Cubic MgLa4Mn from first principles

The starting structure is that of MgLa4Ru (F-43m), with Ru replaced by Mn.

Method
VASP relaxed the atoms and the lattice in PBE, with PBE PAW potentials (Mg, Mn_pv, La), a 520 eV cutoff, Gaussian smearing of 0.1 eV and 3×3×3 k-points along the computed cell's own vectors. The spins are collinear and spin–orbit coupling is left out, so no moment has an orbital part. An atom's moment is the part within a sphere round it, so the atoms' moments needn't add up to the cell's. In a test, such moments on V to Ni lay typically 0.2 to 0.4 μB from measured ordered moments. In a test, a search of spin orders like the one below ended with antiparallel spins for three in four known antiferromagnets, and with parallel ones for seven in eight ferromagnets.

Computing times, on virtual CPUs of a shared server
Method | k-points | Work | Runs | Total CPU time
PBE (VASP) | 3×3×3 | 1 cell of 24 atoms, relaxed | 5 | 4.8 h
A total includes any relaxation, mostly from another method's geometry, and further runs for band edges, spin states, other properties or references, whose cells and meshes can differ.

The PBE formation energy is against the pure elements, each relaxed by the same method, and has no fitted corrections. In a test on known compounds, such values lay typically 0.05 eV per atom from measured enthalpies, and over 0.18 in one case of ten.

Results
Net spin moment of the 24-atom cell: PBE gives 5.29 μB
Formation energy: PBE gives 0.051 eV/atom
Volume: PBE gives 30.88 Å³ per atom

In PBE the state given has parallel spins, and no gap or one of under 0.1 eV. Its spins started with sizes of 4 μB on Mn. The crystal was first relaxed from a start with parallel spins, and two other patterns of signs were then tried at that geometry. The first state is the one given. The nearest other had antiparallel spins that don't cancel, with a net moment of 2.72 μB for this cell, and lay 24 meV per atom of Mn above it. An order that wasn't tried may lie lower. The relaxation kept the symmetry of the atoms and their starting spins. Any distortions of under 0.02 Å were then averaged out.

As the formation energy is positive, the crystal is unstable against its elements in this method.

Structure
The crystal is cubic, F-43m (No. 216), with a = 14.365 Å. These and the sites are of the conventional cell, and the computed one has 24 atoms.

Element | Site | Position | Spin moment in PBE (μB)
Mg | 16e | 0.0779, 0.0779, 0.9221 | 0.00
Mn | 16e | 0.1378, 0.1378, 0.3622 | 2.51
La | 24g | 0.0554, 1/4, 3/4 | −0.11
La | 16e | 0.1514, 0.1514, 0.1514 | −0.23
La | 24f | 0, 0, 0.3096 | −0.15